Relaxed structures from a DFT study of F on Ge's site in Ge (Fd-3m)

They can include metastable forms and reference structures, such as a clean host or a free molecule. Learned potentials proposed many of the starting structures, and made any amorphous part.

A periodic cell (FGe53, charge -1), relaxed in r2SCAN with forces of up to 0.17 eV/Å left:
54
Lattice="8.5147 -8.5147 0 8.5147 0 8.5147 0 -8.5147 8.5147" pbc="T T T"
F 9.198 -7.769 2.044
Ge 4.974 -3.554 2.133
Ge 7.768 -6.351 2.316
Ge 2.159 -0.741 2.277
Ge 3.54 -4.975 3.539
Ge 9.178 -10.696 3.559
Ge 6.317 -7.852 3.575
Ge 7.794 -9.236 4.958
Ge 4.919 -6.396 4.984
Ge 10.655 -6.374 4.957
Ge 2.123 -3.587 4.978
Ge 7.808 -3.5 4.987
Ge 5.004 -0.706 4.975
Ge 9.229 -13.567 6.385
Ge 6.371 -10.671 6.357
Ge 12.07 -10.651 6.361
Ge 3.463 -7.811 6.385
Ge 9.225 -7.803 6.364
Ge 6.374 -4.958 6.361
Ge 4.952 -9.222 7.747
Ge 13.505 -6.394 7.748
Ge 10.642 -3.533 7.749
Ge 7.821 -12.084 7.751
Ge 10.649 -9.226 7.768
Ge 7.801 -6.38 7.767
Ge 4.964 -3.549 7.804
Ge 1.771 -6.754 7.893
Ge 8.168 -0.343 7.896
Ge 11.925 -13.618 9.022
Ge 15.037 -10.504 9.015
Ge 6.417 -13.508 9.196
Ge 3.534 -10.629 9.196
Ge 9.218 -10.649 9.191
Ge 6.378 -7.814 9.186
Ge 12.073 -7.792 9.189
Ge 9.234 -4.956 9.189
Ge 10.665 -12.104 10.532
Ge 13.526 -9.241 10.532
Ge 4.927 -6.364 10.531
Ge 7.785 -3.501 10.531
Ge 7.807 -9.221 10.602
Ge 10.643 -6.385 10.603
Ge 14.887 -13.463 11.946
Ge 12.083 -10.659 11.947
Ge 9.226 -7.805 12.033
Ge 12.117 -16.27 12.069
Ge 9.275 -13.411 12.087
Ge 6.396 -10.633 12.051
Ge 13.485 -12.063 13.392
Ge 10.677 -9.258 13.387
Ge 7.776 -6.352 13.388
Ge 14.985 -16.318 14.894
Ge 12.09 -13.461 14.868
Ge 9.232 -10.557 14.906

A periodic cell (FGe53, charge -2, net moment 1 μB), relaxed in r2SCAN with forces of up to 0.11 eV/Å left:
54
Lattice="8.5147 -8.5147 0 8.5147 0 8.5147 0 -8.5147 8.5147" pbc="T T T"
Ge 2.11 -0.67 1.921
F 8.939 -7.449 1.98
Ge 5.026 -3.595 2.121
Ge 7.656 -6.213 2.421
Ge 9.282 -10.604 3.457
Ge 6.28 -7.818 3.63
Ge 3.551 -4.962 3.557
Ge 7.84 -9.228 4.906
Ge 10.659 -6.4 4.912
Ge 4.89 -6.397 5.044
Ge 2.113 -3.549 4.957
Ge 4.979 -0.678 4.96
Ge 7.821 -3.444 5.058
Ge 6.435 -10.663 6.335
Ge 9.306 -13.583 6.409
Ge 12.083 -10.651 6.367
Ge 9.23 -7.797 6.365
Ge 6.361 -4.932 6.397
Ge 3.473 -7.803 6.456
Ge 7.871 -12.092 7.735
Ge 4.993 -9.254 7.74
Ge 13.529 -6.433 7.737
Ge 10.687 -3.56 7.741
Ge 10.656 -9.225 7.775
Ge 7.805 -6.372 7.78
Ge 4.959 -3.53 7.855
Ge 1.814 -6.76 7.991
Ge 8.199 -0.367 8.005
Ge 11.954 -13.607 9.06
Ge 15.044 -10.518 9.051
Ge 6.439 -13.515 9.168
Ge 3.617 -10.7 9.192
Ge 9.23 -10.648 9.213
Ge 6.381 -7.812 9.2
Ge 12.083 -7.798 9.209
Ge 9.246 -4.947 9.201
Ge 10.676 -12.103 10.57
Ge 7.81 -9.219 10.627
Ge 13.54 -9.244 10.564
Ge 4.934 -6.365 10.572
Ge 10.65 -6.383 10.625
Ge 7.805 -3.491 10.569
Ge 12.041 -16.349 11.974
Ge 14.928 -13.484 11.972
Ge 12.094 -10.654 11.994
Ge 6.388 -10.632 12.074
Ge 9.242 -7.811 12.07
Ge 9.246 -13.348 12.16
Ge 13.516 -12.078 13.411
Ge 10.69 -9.256 13.451
Ge 7.8 -6.366 13.45
Ge 15.019 -16.381 14.927
Ge 12.102 -13.51 14.85
Ge 9.237 -10.544 14.984

A periodic cell (FGe53, net moment 1 μB), relaxed in r2SCAN with forces of up to 0.19 eV/Å left:
54
Lattice="8.5147 -8.5147 0 8.5147 0 8.5147 0 -8.5147 8.5147" pbc="T T T"
F 8.054 -8.059 0.563
Ge 2.133 -0.528 1.984
Ge 7.758 -6.292 2.221
Ge 5.011 -3.535 2.153
Ge 9.325 -10.553 3.469
Ge 6.402 -7.806 3.555
Ge 3.572 -4.957 3.555
Ge 7.874 -9.21 4.929
Ge 4.968 -0.714 4.949
Ge 4.977 -6.376 4.983
Ge 10.702 -6.362 4.976
Ge 2.135 -3.553 4.964
Ge 7.837 -3.486 5.029
Ge 6.477 -10.63 6.371
Ge 12.071 -10.65 6.382
Ge 9.256 -7.779 6.38
Ge 6.406 -4.956 6.393
Ge 9.323 -13.55 6.471
Ge 3.594 -7.776 6.461
Ge 7.615 -0.779 7.75
Ge 7.884 -12.062 7.782
Ge 5.058 -9.223 7.787
Ge 10.659 -9.217 7.792
Ge 7.842 -6.366 7.804
Ge 13.5 -6.378 7.809
Ge 4.929 -3.595 7.803
Ge 10.71 -3.509 7.842
Ge 2.082 -6.572 8.006
Ge 6.437 -13.464 9.188
Ge 12.056 -13.533 9.235
Ge 14.836 -10.718 9.242
Ge 3.606 -10.574 9.237
Ge 9.26 -10.636 9.241
Ge 6.432 -7.782 9.243
Ge 12.075 -7.8 9.226
Ge 9.258 -4.937 9.229
Ge 10.691 -12.052 10.643
Ge 7.853 -9.202 10.65
Ge 13.49 -9.218 10.641
Ge 10.667 -6.372 10.64
Ge 7.856 -3.506 10.647
Ge 5.026 -6.351 10.665
Ge 12.082 -16.306 12.035
Ge 9.272 -13.44 12.098
Ge 14.969 -13.448 12.079
Ge 6.432 -10.623 12.074
Ge 12.091 -10.63 12.092
Ge 9.266 -7.788 12.089
Ge 13.535 -12.041 13.489
Ge 10.71 -9.176 13.509
Ge 7.866 -6.352 13.501
Ge 14.879 -16.284 14.842
Ge 12.104 -13.446 14.92
Ge 9.305 -10.572 14.965

A periodic cell (FGe53, charge -2, net moment 1 μB), relaxed in r2SCAN with forces of up to 0.18 eV/Å left:
54
Lattice="8.5147 -8.5147 0 8.5147 0 8.5147 0 -8.5147 8.5147" pbc="T T T"
Ge 2.097 -0.665 1.914
F 8.937 -7.526 2.043
Ge 5.022 -3.603 2.113
Ge 7.653 -6.235 2.389
Ge 9.27 -10.608 3.447
Ge 3.543 -4.966 3.549
Ge 6.265 -7.816 3.616
Ge 7.825 -9.229 4.889
Ge 10.649 -6.404 4.892
Ge 2.102 -3.553 4.945
Ge 4.971 -0.684 4.944
Ge 4.875 -6.404 5.037
Ge 7.819 -3.458 5.038
Ge 6.425 -10.667 6.319
Ge 9.225 -7.805 6.348
Ge 9.299 -13.591 6.401
Ge 12.078 -10.658 6.354
Ge 6.361 -4.945 6.38
Ge 3.459 -7.81 6.455
Ge 7.863 -12.095 7.718
Ge 4.984 -9.264 7.729
Ge 13.518 -6.435 7.72
Ge 10.683 -3.565 7.733
Ge 10.652 -9.23 7.76
Ge 7.802 -6.382 7.768
Ge 4.958 -3.541 7.834
Ge 1.806 -6.763 7.993
Ge 8.17 -0.385 7.986
Ge 11.953 -13.61 9.045
Ge 15.03 -10.53 9.042
Ge 6.432 -13.52 9.146
Ge 3.612 -10.706 9.185
Ge 9.225 -10.654 9.197
Ge 6.375 -7.822 9.186
Ge 12.077 -7.801 9.196
Ge 9.241 -4.954 9.19
Ge 10.672 -12.108 10.553
Ge 7.806 -9.226 10.614
Ge 13.529 -9.248 10.553
Ge 4.928 -6.373 10.556
Ge 10.645 -6.389 10.615
Ge 7.799 -3.497 10.556
Ge 12.037 -16.353 11.962
Ge 14.92 -13.491 11.958
Ge 12.082 -10.659 11.982
Ge 9.237 -13.363 12.129
Ge 6.386 -10.639 12.063
Ge 9.235 -7.817 12.06
Ge 13.506 -12.084 13.396
Ge 10.681 -9.262 13.445
Ge 7.794 -6.369 13.438
Ge 12.089 -13.516 14.834
Ge 15.007 -16.385 14.91
Ge 9.229 -10.556 14.973

A periodic cell (FGe53, charge -2, net moment 1 μB), relaxed in r2SCAN with forces of up to 0.17 eV/Å left:
54
Lattice="8.5147 -8.5147 0 8.5147 0 8.5147 0 -8.5147 8.5147" pbc="T T T"
F 8.765 -7.504 1.919
Ge 2.112 -0.606 1.894
Ge 4.996 -3.561 2.11
Ge 7.604 -6.185 2.422
Ge 9.272 -10.549 3.432
Ge 3.527 -4.93 3.554
Ge 6.236 -7.779 3.651
Ge 7.822 -9.187 4.895
Ge 10.646 -6.371 4.895
Ge 2.082 -3.516 4.946
Ge 4.958 -0.652 4.945
Ge 7.798 -3.443 5.026
Ge 4.843 -6.367 5.061
Ge 6.425 -10.634 6.321
Ge 9.29 -13.566 6.407
Ge 12.066 -10.629 6.353
Ge 9.219 -7.764 6.354
Ge 6.343 -4.91 6.393
Ge 3.435 -7.788 6.465
Ge 7.852 -12.071 7.725
Ge 4.983 -9.228 7.728
Ge 13.507 -6.403 7.725
Ge 10.669 -3.525 7.723
Ge 10.644 -9.199 7.76
Ge 7.794 -6.344 7.775
Ge 4.947 -3.499 7.846
Ge 1.775 -6.763 8.008
Ge 8.159 -0.353 7.952
Ge 11.94 -13.584 9.036
Ge 15.027 -10.48 9.042
Ge 6.408 -13.481 9.162
Ge 3.598 -10.662 9.178
Ge 9.22 -10.628 9.196
Ge 6.372 -7.791 9.192
Ge 12.067 -7.771 9.198
Ge 9.24 -4.915 9.189
Ge 10.669 -12.08 10.548
Ge 7.802 -9.2 10.615
Ge 13.526 -9.207 10.56
Ge 10.636 -6.357 10.617
Ge 4.929 -6.328 10.552
Ge 7.802 -3.448 10.551
Ge 12.038 -16.309 11.958
Ge 14.921 -13.444 11.951
Ge 12.076 -10.627 11.978
Ge 9.235 -13.338 12.125
Ge 6.371 -10.606 12.06
Ge 9.226 -7.787 12.061
Ge 13.505 -12.046 13.394
Ge 10.671 -9.236 13.44
Ge 7.786 -6.329 13.432
Ge 12.087 -13.476 14.835
Ge 14.992 -16.343 14.897
Ge 9.206 -10.535 14.949

A periodic cell (FGe127, charge -1), relaxed in r2SCAN with forces of up to 0.11 eV/Å left:
128
Lattice="11.353 -11.353 0 11.353 0 11.353 0 -11.353 11.353" pbc="T T T"
F 12.031 -10.605 2.052
Ge 7.841 -6.421 2.108
Ge 4.939 -3.518 2.11
Ge 10.613 -9.197 2.296
Ge 2.149 -0.733 2.258
Ge 6.39 -7.804 3.535
Ge 3.547 -4.962 3.533
Ge 12.02 -13.52 3.562
Ge 9.171 -10.684 3.577
Ge 4.972 -6.38 4.949
Ge 7.799 -3.553 4.949
Ge 10.636 -12.07 4.976
Ge 7.782 -9.219 4.977
Ge 13.489 -9.217 4.975
Ge 10.637 -6.364 4.975
Ge 2.134 -3.563 4.97
Ge 4.982 -0.715 4.969
Ge 12.062 -16.334 6.392
Ge 9.216 -13.491 6.39
Ge 14.901 -13.482 6.383
Ge 6.368 -10.644 6.396
Ge 12.062 -10.643 6.384
Ge 3.552 -7.8 6.374
Ge 9.222 -7.803 6.385
Ge 6.385 -4.967 6.383
Ge 10.642 -14.908 7.797
Ge 7.799 -12.064 7.797
Ge 13.482 -12.062 7.799
Ge 4.943 -9.229 7.808
Ge 10.643 -9.223 7.8
Ge 16.328 -9.222 7.798
Ge 2.125 -6.409 7.809
Ge 7.802 -6.384 7.806
Ge 13.485 -6.38 7.797
Ge 4.968 -3.55 7.805
Ge 10.647 -3.521 7.811
Ge 7.83 -0.707 7.809
Ge 12.122 -19.236 9.245
Ge 9.229 -16.334 9.221
Ge 14.902 -16.336 9.219
Ge 6.376 -13.481 9.219
Ge 12.062 -13.486 9.22
Ge 17.754 -13.483 9.217
Ge 3.474 -10.588 9.241
Ge 9.219 -10.643 9.221
Ge 14.906 -10.643 9.22
Ge 6.368 -7.803 9.218
Ge 12.063 -7.8 9.221
Ge 9.222 -4.951 9.218
Ge 10.688 -17.762 10.594
Ge 7.805 -14.904 10.629
Ge 13.484 -14.908 10.63
Ge 10.643 -12.063 10.633
Ge 16.329 -12.064 10.63
Ge 4.948 -12.024 10.591
Ge 19.182 -9.264 10.596
Ge 7.796 -9.221 10.63
Ge 13.483 -9.224 10.632
Ge 10.641 -6.377 10.63
Ge 16.324 -6.384 10.63
Ge 13.446 -3.529 10.595
Ge 4.937 -6.415 10.655
Ge 7.829 -3.523 10.652
Ge 1.839 -9.524 10.79
Ge 10.932 -0.423 10.795
Ge 14.788 -19.27 11.931
Ge 20.683 -13.375 11.931
Ge 9.28 -19.211 12.004
Ge 17.738 -16.321 12.033
Ge 3.505 -13.435 12
Ge 6.388 -16.322 12.053
Ge 12.062 -16.332 12.053
Ge 9.222 -13.485 12.056
Ge 14.906 -13.486 12.051
Ge 6.372 -10.645 12.052
Ge 12.062 -10.643 12.057
Ge 17.752 -10.641 12.054
Ge 9.219 -7.8 12.05
Ge 14.904 -7.802 12.056
Ge 12.063 -4.954 12.053
Ge 13.517 -17.763 13.422
Ge 19.183 -12.096 13.424
Ge 4.942 -9.189 13.422
Ge 10.608 -3.523 13.423
Ge 10.648 -14.904 13.466
Ge 16.328 -14.907 13.466
Ge 7.801 -12.058 13.465
Ge 13.486 -12.067 13.466
Ge 10.639 -9.219 13.466
Ge 16.323 -9.228 13.466
Ge 7.799 -6.378 13.466
Ge 13.477 -6.382 13.465
Ge 14.937 -21.955 14.912
Ge 17.729 -19.162 14.876
Ge 12.106 -19.107 14.927
Ge 9.223 -16.323 14.887
Ge 14.898 -16.33 14.877
Ge 20.581 -16.31 14.877
Ge 6.382 -13.48 14.887
Ge 12.062 -13.483 14.894
Ge 17.75 -13.477 14.877
Ge 9.223 -10.644 14.893
Ge 14.901 -10.644 14.893
Ge 12.062 -7.804 14.893
Ge 16.322 -17.738 16.3
Ge 13.485 -14.909 16.301
Ge 19.158 -14.902 16.3
Ge 10.644 -12.061 16.309
Ge 16.328 -12.065 16.301
Ge 7.797 -9.221 16.3
Ge 13.481 -9.225 16.309
Ge 10.641 -6.378 16.301
Ge 17.754 -21.996 17.746
Ge 14.911 -19.15 17.743
Ge 20.577 -19.158 17.721
Ge 17.74 -16.32 17.729
Ge 9.219 -13.486 17.727
Ge 14.901 -13.482 17.72
Ge 12.062 -10.643 17.738
Ge 12.064 -16.303 17.75
Ge 19.16 -17.74 19.14
Ge 16.32 -14.9 19.139
Ge 13.492 -12.071 19.146
Ge 10.636 -9.213 19.147
Ge 20.655 -22.049 20.598
Ge 17.752 -19.162 20.574
Ge 14.9 -16.31 20.573
Ge 12.013 -13.406 20.6

A periodic cell (FGe127, charge -2, net moment 1 μB), relaxed in r2SCAN with forces of up to 0.11 eV/Å left:
128
Lattice="11.353 -11.353 0 11.353 0 11.353 0 -11.353 11.353" pbc="T T T"
F 11.752 -10.282 1.992
Ge 2.097 -0.674 1.954
Ge 7.853 -6.429 2.129
Ge 4.996 -3.573 2.127
Ge 10.474 -9.044 2.436
Ge 12.092 -13.436 3.473
Ge 3.547 -4.963 3.549
Ge 9.111 -10.658 3.641
Ge 6.382 -7.804 3.557
Ge 10.655 -12.064 4.941
Ge 13.485 -9.229 4.941
Ge 2.117 -3.527 4.943
Ge 4.949 -0.693 4.942
Ge 7.738 -9.219 5.038
Ge 4.961 -6.385 4.971
Ge 10.639 -6.306 5.047
Ge 7.806 -3.539 4.973
Ge 12.075 -16.325 6.38
Ge 9.239 -13.484 6.371
Ge 14.907 -13.484 6.374
Ge 6.341 -10.645 6.442
Ge 12.06 -10.639 6.374
Ge 3.548 -7.813 6.397
Ge 9.212 -7.791 6.407
Ge 6.387 -4.966 6.394
Ge 10.649 -14.908 7.792
Ge 7.812 -12.073 7.795
Ge 13.484 -12.062 7.789
Ge 10.645 -9.223 7.799
Ge 16.331 -9.225 7.794
Ge 2.115 -6.414 7.819
Ge 7.799 -6.379 7.832
Ge 13.497 -6.39 7.798
Ge 4.969 -3.546 7.814
Ge 7.84 -0.691 7.821
Ge 4.922 -9.244 7.856
Ge 10.666 -3.492 7.863
Ge 9.245 -16.341 9.222
Ge 14.901 -16.338 9.224
Ge 6.397 -13.492 9.221
Ge 12.066 -13.483 9.218
Ge 17.761 -13.479 9.224
Ge 9.223 -10.644 9.222
Ge 14.905 -10.644 9.218
Ge 6.36 -7.8 9.24
Ge 12.066 -7.803 9.222
Ge 9.222 -4.94 9.239
Ge 12.143 -19.264 9.275
Ge 3.479 -10.616 9.283
Ge 10.7 -17.771 10.601
Ge 7.818 -14.921 10.636
Ge 13.484 -14.906 10.636
Ge 4.965 -12.068 10.612
Ge 10.644 -12.066 10.638
Ge 16.33 -12.06 10.636
Ge 19.198 -9.273 10.604
Ge 7.797 -9.227 10.64
Ge 13.489 -9.223 10.638
Ge 10.65 -6.376 10.639
Ge 16.345 -6.396 10.636
Ge 13.492 -3.545 10.613
Ge 4.92 -6.418 10.683
Ge 7.839 -3.503 10.681
Ge 1.833 -9.589 10.851
Ge 11.012 -0.401 10.864
Ge 20.712 -13.358 11.947
Ge 14.778 -19.291 11.953
Ge 9.265 -19.189 12.018
Ge 17.738 -16.317 12.038
Ge 3.588 -13.52 12.043
Ge 6.42 -16.351 12.075
Ge 12.067 -16.335 12.063
Ge 9.225 -13.489 12.064
Ge 14.907 -13.484 12.059
Ge 6.367 -10.646 12.06
Ge 12.067 -10.645 12.061
Ge 17.76 -10.645 12.062
Ge 9.227 -7.805 12.055
Ge 14.912 -7.803 12.064
Ge 12.068 -4.946 12.06
Ge 13.507 -17.771 13.441
Ge 19.197 -12.086 13.438
Ge 4.929 -9.207 13.446
Ge 10.631 -3.503 13.444
Ge 10.651 -14.907 13.474
Ge 16.329 -14.905 13.477
Ge 7.801 -12.06 13.469
Ge 13.488 -12.065 13.478
Ge 10.646 -9.224 13.476
Ge 16.332 -9.229 13.473
Ge 7.803 -6.379 13.467
Ge 13.483 -6.38 13.468
Ge 14.857 -22.019 14.826
Ge 17.733 -19.17 14.87
Ge 9.225 -16.312 14.911
Ge 14.897 -16.333 14.883
Ge 20.594 -16.309 14.867
Ge 6.385 -13.478 14.903
Ge 12.064 -13.486 14.902
Ge 17.757 -13.473 14.883
Ge 9.227 -10.651 14.898
Ge 14.908 -10.642 14.902
Ge 12.072 -7.805 14.898
Ge 12.079 -19.031 15.003
Ge 16.327 -17.747 16.299
Ge 13.488 -14.909 16.315
Ge 19.17 -14.904 16.297
Ge 10.655 -12.058 16.323
Ge 16.333 -12.065 16.314
Ge 7.802 -9.223 16.304
Ge 13.479 -9.234 16.323
Ge 10.645 -6.378 16.303
Ge 17.748 -22.004 17.735
Ge 14.906 -19.169 17.725
Ge 20.587 -19.164 17.723
Ge 17.749 -16.326 17.723
Ge 14.906 -13.483 17.731
Ge 12.069 -16.266 17.804
Ge 9.234 -13.479 17.751
Ge 12.066 -10.645 17.763
Ge 19.169 -17.745 19.142
Ge 16.332 -14.909 19.141
Ge 13.502 -12.078 19.166
Ge 10.638 -9.213 19.17
Ge 20.689 -22.068 20.632
Ge 17.765 -19.175 20.575
Ge 14.916 -16.329 20.574
Ge 12.041 -13.403 20.648

A periodic cell (FGe127, net moment 1 μB), relaxed in r2SCAN with forces of up to 0.22 eV/Å left:
128
Lattice="11.353 -11.353 0 11.353 0 11.353 0 -11.353 11.353" pbc="T T T"
Ge 10.626 -9.274 2.134
Ge 7.816 -6.401 2.136
Ge 4.955 -3.54 2.136
Ge 2.014 -0.689 2.08
Ge 12.056 -13.494 3.547
Ge 6.385 -7.813 3.544
Ge 3.546 -4.972 3.546
Ge 9.213 -10.668 3.554
Ge 13.487 -9.232 4.949
Ge 4.96 -0.701 4.947
Ge 10.636 -12.083 4.973
Ge 7.798 -9.217 4.976
Ge 4.969 -6.389 4.968
Ge 10.651 -6.389 4.954
Ge 2.138 -3.555 4.971
Ge 7.811 -3.546 4.963
Ge 12.066 -16.319 6.389
Ge 9.217 -13.491 6.399
Ge 14.903 -13.474 6.377
Ge 6.385 -10.645 6.396
Ge 12.062 -10.646 6.373
Ge 3.548 -7.81 6.386
Ge 9.237 -7.807 6.379
Ge 6.392 -4.965 6.382
Ge 10.642 -14.909 7.809
Ge 7.8 -12.068 7.811
Ge 13.48 -12.06 7.798
Ge 4.965 -9.22 7.813
Ge 10.649 -9.23 7.8
Ge 16.32 -9.225 7.796
Ge 2.138 -6.384 7.803
Ge 7.82 -6.38 7.797
Ge 13.485 -6.39 7.798
Ge 4.977 -3.535 7.796
Ge 10.653 -3.526 7.822
Ge 7.828 -0.701 7.817
Ge 12.036 -19.141 9.203
Ge 9.22 -16.327 9.229
Ge 14.912 -16.305 9.218
Ge 6.378 -13.486 9.232
Ge 12.064 -13.482 9.222
Ge 17.753 -13.476 9.225
Ge 3.553 -10.671 9.221
Ge 9.225 -10.645 9.224
Ge 14.903 -10.646 9.221
Ge 6.404 -7.798 9.22
Ge 12.063 -7.806 9.223
Ge 9.234 -4.959 9.226
Ge 2.325 -9.009 10.54
Ge 7.805 -14.902 10.64
Ge 13.486 -14.896 10.639
Ge 10.647 -12.063 10.64
Ge 16.324 -12.061 10.639
Ge 7.811 -9.225 10.642
Ge 13.484 -9.226 10.637
Ge 19.158 -9.243 10.622
Ge 10.649 -6.385 10.641
Ge 16.321 -6.389 10.639
Ge 5.059 -6.298 10.622
Ge 13.474 -3.551 10.631
Ge 7.848 -3.509 10.645
Ge 10.641 -17.738 10.653
Ge 4.962 -12.073 10.66
Ge 10.814 -0.547 10.862
F 12.807 -21.127 11.965
Ge 9.241 -19.204 12.043
Ge 20.633 -13.437 12.034
Ge 15.032 -19.034 12.056
Ge 6.385 -16.323 12.056
Ge 12.07 -16.317 12.063
Ge 17.796 -16.267 12.071
Ge 3.498 -13.465 12.064
Ge 9.225 -13.482 12.061
Ge 14.907 -13.481 12.064
Ge 6.388 -10.642 12.063
Ge 12.065 -10.643 12.064
Ge 17.747 -10.648 12.068
Ge 9.228 -7.803 12.064
Ge 14.902 -7.808 12.063
Ge 12.062 -4.964 12.069
Ge 13.493 -17.738 13.47
Ge 10.647 -14.899 13.476
Ge 16.324 -14.898 13.483
Ge 7.807 -12.063 13.477
Ge 13.483 -12.064 13.479
Ge 19.16 -12.086 13.473
Ge 4.964 -9.224 13.475
Ge 10.644 -9.226 13.48
Ge 16.319 -9.232 13.475
Ge 7.81 -6.387 13.484
Ge 13.479 -6.391 13.476
Ge 10.628 -3.55 13.479
Ge 14.853 -22.018 14.845
Ge 12.068 -19.192 14.861
Ge 17.738 -19.162 14.902
Ge 9.231 -16.325 14.895
Ge 14.903 -16.321 14.904
Ge 20.581 -16.326 14.909
Ge 6.385 -13.48 14.898
Ge 12.064 -13.482 14.905
Ge 17.737 -13.48 14.91
Ge 9.225 -10.644 14.904
Ge 14.902 -10.646 14.905
Ge 12.063 -7.807 14.906
Ge 16.321 -17.742 16.317
Ge 13.485 -14.902 16.319
Ge 19.158 -14.905 16.319
Ge 10.646 -12.062 16.32
Ge 16.316 -12.063 16.327
Ge 7.805 -9.225 16.319
Ge 13.48 -9.23 16.319
Ge 10.645 -6.393 16.326
Ge 17.741 -21.999 17.741
Ge 14.898 -19.165 17.732
Ge 20.58 -19.169 17.749
Ge 12.067 -16.318 17.745
Ge 17.74 -16.322 17.741
Ge 9.228 -13.483 17.745
Ge 12.065 -10.645 17.749
Ge 14.893 -13.481 17.751
Ge 19.158 -17.744 19.155
Ge 16.319 -14.904 19.156
Ge 13.456 -12.083 19.176
Ge 10.624 -9.253 19.172
Ge 20.631 -22.051 20.65
Ge 17.739 -19.164 20.574
Ge 14.9 -16.323 20.575
Ge 12.02 -13.437 20.654

A periodic cell (FGe127, charge +1), relaxed in r2SCAN with forces of up to 0.12 eV/Å left:
128
Lattice="11.353 -11.353 0 11.353 0 11.353 0 -11.353 11.353" pbc="T T T"
Ge 10.673 -9.323 2.135
Ge 7.817 -6.402 2.131
Ge 4.951 -3.534 2.129
Ge 2.029 -0.676 2.132
Ge 6.389 -7.811 3.542
Ge 3.543 -4.961 3.541
Ge 12.042 -13.485 3.556
Ge 9.223 -10.673 3.556
Ge 10.633 -12.077 4.992
Ge 7.809 -9.219 4.965
Ge 13.479 -9.224 4.978
Ge 4.97 -6.382 4.96
Ge 10.634 -6.396 4.962
Ge 7.8 -3.551 4.965
Ge 2.133 -3.549 4.97
Ge 4.955 -0.715 4.959
Ge 12.05 -16.31 6.374
Ge 9.212 -13.492 6.4
Ge 14.897 -13.479 6.385
Ge 6.4 -10.659 6.371
Ge 12.059 -10.647 6.391
Ge 3.551 -7.801 6.376
Ge 9.226 -7.809 6.386
Ge 6.386 -4.966 6.385
Ge 10.641 -14.903 7.814
Ge 7.803 -12.065 7.816
Ge 13.479 -12.065 7.809
Ge 4.995 -9.217 7.773
Ge 10.642 -9.228 7.809
Ge 16.314 -9.228 7.812
Ge 2.135 -6.363 7.779
Ge 7.805 -6.384 7.804
Ge 13.477 -6.392 7.811
Ge 10.631 -3.553 7.8
Ge 4.968 -3.547 7.804
Ge 7.803 -0.721 7.805
Ge 12.037 -19.109 9.174
Ge 9.217 -16.322 9.227
Ge 14.901 -16.317 9.223
Ge 6.379 -13.486 9.228
Ge 12.06 -13.482 9.226
Ge 17.737 -13.477 9.231
Ge 3.598 -10.665 9.17
Ge 9.224 -10.645 9.227
Ge 14.895 -10.646 9.227
Ge 6.39 -7.805 9.222
Ge 12.058 -7.81 9.228
Ge 9.227 -4.967 9.229
Ge 2.265 -9.086 10.469
Ge 7.805 -14.899 10.645
Ge 13.481 -14.901 10.642
Ge 10.644 -12.063 10.646
Ge 16.313 -12.063 10.647
Ge 7.807 -9.225 10.642
Ge 13.478 -9.228 10.647
Ge 4.979 -6.375 10.638
Ge 10.642 -6.391 10.646
Ge 16.316 -6.391 10.647
Ge 7.802 -3.55 10.637
Ge 13.485 -3.553 10.649
Ge 10.574 -0.779 10.628
Ge 10.635 -17.739 10.652
Ge 4.964 -12.066 10.652
Ge 19.151 -9.22 10.651
F 12.518 -21.543 11.436
Ge 9.271 -19.214 12.07
Ge 14.922 -19.135 12.082
Ge 6.385 -16.321 12.054
Ge 12.06 -16.319 12.059
Ge 17.742 -16.317 12.076
Ge 9.224 -13.481 12.062
Ge 14.896 -13.484 12.063
Ge 20.563 -13.495 12.112
Ge 3.491 -13.434 12.068
Ge 6.388 -10.644 12.058
Ge 12.059 -10.645 12.065
Ge 17.733 -10.645 12.061
Ge 9.222 -7.808 12.063
Ge 14.896 -7.809 12.063
Ge 12.06 -4.971 12.061
Ge 13.468 -17.74 13.486
Ge 10.642 -14.902 13.48
Ge 16.31 -14.904 13.484
Ge 7.804 -12.064 13.48
Ge 13.48 -12.064 13.481
Ge 19.131 -12.065 13.497
Ge 4.967 -9.238 13.481
Ge 10.643 -9.226 13.482
Ge 16.316 -9.226 13.48
Ge 7.801 -6.398 13.485
Ge 13.48 -6.388 13.481
Ge 10.642 -3.573 13.498
Ge 14.862 -21.992 14.879
Ge 12.06 -19.194 14.881
Ge 17.728 -19.163 14.903
Ge 9.226 -16.325 14.896
Ge 14.896 -16.327 14.903
Ge 20.564 -16.333 14.909
Ge 6.38 -13.478 14.895
Ge 12.06 -13.483 14.897
Ge 17.726 -13.493 14.91
Ge 9.223 -10.645 14.897
Ge 14.896 -10.643 14.897
Ge 12.062 -7.807 14.898
Ge 16.317 -17.741 16.323
Ge 13.481 -14.901 16.316
Ge 19.153 -14.906 16.326
Ge 10.643 -12.063 16.315
Ge 16.311 -12.064 16.318
Ge 7.805 -9.226 16.314
Ge 13.483 -9.223 16.316
Ge 10.642 -6.394 16.318
Ge 17.733 -21.986 17.735
Ge 14.902 -19.156 17.743
Ge 20.568 -19.158 17.735
Ge 12.072 -16.326 17.733
Ge 17.735 -16.323 17.742
Ge 9.225 -13.48 17.735
Ge 14.899 -13.488 17.738
Ge 12.061 -10.643 17.732
Ge 13.476 -12.065 19.148
Ge 10.64 -9.227 19.145
Ge 19.156 -17.741 19.161
Ge 16.317 -14.903 19.161
Ge 20.585 -21.978 20.594
Ge 17.736 -19.156 20.576
Ge 14.901 -16.324 20.576
Ge 12.073 -13.477 20.591
